Relaxed structures: In

The amount of Sn in In was varied, by putting it in place of one In atom (site 2 of 2) in cells of 36, 16 and 4 atoms. In each cell the atoms and the lattice relaxed.

In (P63/mmc), relaxed in PBE+D3(BJ) (GPAW):
{"group": "P6_3/mmc", "cell": {"a": 3.293, "c": 10.984}, "sites": [["In", "2a", 0, 0, 0], ["In", "2c", "1/3", "2/3", 0.25]]}

Sn substituting for In (site 2 of 2) in In (P63/mmc), 2.78% Sn, relaxed in PBE (VASP):
{"group": "P-6m2", "cell": {"a": 10.179, "c": 11.059}, "sites": [["In", "1c", "1/3", "2/3", 0], ["In", "1e", "2/3", "1/3", 0], ["In", "3k", 0.1106, 0.5553, 0.5], ["In", "3k", 0.1114, 0.2228, 0.5], ["In", "3k", 0.4456, 0.2228, 0.5], ["In", "6l", 0.0003, 0.333, 0], ["In", "6n", 0.2219, 0.1109, 0.2495], ["In", "6n", 0.2226, 0.4453, 0.2492], ["In", "6n", 0.5554, 0.1108, 0.2488], ["Sn", "1a", 0, 0, 0]]}

Sn substituting for In (site 2 of 2) in In (P63/mmc), 6.25% Sn, relaxed in PBE (VASP):
{"group": "P-6m2", "cell": {"a": 6.793, "c": 11.058}, "sites": [["In", "1f", "2/3", "1/3", 0.5], ["In", "2h", "1/3", "2/3", 0.2511], ["In", "3j", 0.0025, 0.5013, 0], ["In", "3k", 0.1665, 0.3331, 0.5], ["In", "6n", 0.3336, 0.1668, 0.247], ["Sn", "1a", 0, 0, 0]]}

Sn substituting for In (site 2 of 2) in In (P63/mmc), 25% Sn, relaxed in PBE (VASP):
4
Lattice="3.3748 0 0 -1.6874 2.9227 0 0 0 11.2466" pbc="T T T"
In 0 0 0.012
Sn 0 1.948 2.812
In 0 0 5.612
In 1.687 0.974 8.435

Sn substituting for In (site 2 of 2) in In (P63/mmc), 25% Sn, relaxed in PBE+D3(BJ) (GPAW):
4
Lattice="3.3086 0 0 -1.6543 2.8653 0 0 0 10.9816" pbc="T T T"
Sn 0 1.91 2.745
In 0 0 5.494
In 1.654 0.955 8.236
In 0 0 10.978
